Computed properties of RbNbI5Cl (P1)

RbNbI5Cl was built from RbNbCl6 (R-3) by replacing 83.3% of the Cl by I in an ordered pattern.

How was it computed?
PBEsol: plane-wave DFT (VASP), gave the structure
HSE06: hybrid DFT (VASP), at the PBEsol geometry
PET-OMAD-S: machine-learned potential, relaxed for itself

Computing times, on virtual CPUs of a shared AMD EPYC server
Method | k-points | One run
PBEsol (VASP) | 4×4×4 | 3.6 min on 1 CPU
HSE06 (VASP) | 3×3×3 | 7.9 min on 16 CPUs
PET-OMAD-S | n/a | under 1 s on 1 CPU
One run is the wall time to compute the 8-atom cell from scratch, at fixed geometry with those k-points, plus any analysis of its bands, orbitals and charges, which differs between methods. Semilocal runs correct the energies, forces and stresses of HSE06 (VASP) for a coarse k-mesh, and a single run's time leaves them out.

Spin-orbit coupling is left out of the properties listed below, though the crystal holds I. The formation energy's elemental references include the I2 molecule. The HSE06 k-mesh is coarse, which can put its gap about 0.05 eV off.

What does the calculation predict?
Band gap (eV): PBEsol gives 0.65, HSE06 gives 1.31
Formation energy (eV/atom): PBEsol gives −1.002, PET-OMAD-S gives −0.957
Volume per atom (Å³): PBEsol gives 37.79, PET-OMAD-S gives 37.65
Bulk modulus (GPa): PET-OMAD-S gives 9

In PBEsol the gap is indirect; the valence edge is mainly I p; the conduction edge is mainly Nb d.

What is known of its stability?
At 0 K, PBEsol finds almost no stiffness against one strain. Its PBEsol energy of mixing from RbNbCl6 and RbNbI6 in the R-3 structure is +10 meV/atom.

Where are the atoms?
Triclinic, P1 (No. 1), with a = 6.778 Å, b = 6.912 Å, c = 6.947 Å, α = 101.4°, β = 103.7°, γ = 99.4°
I (0.856, 0.440, 0.730), (0.705, 0.847, 0.438), (0.285, 0.146, 0.548), (0.428, 0.714, 0.842), (0.562, 0.286, 0.148)
Cl (0.176, 0.540, 0.299)
Rb (0.994, 0.023, 0.999)
Nb (0.493, 0.502, 0.496)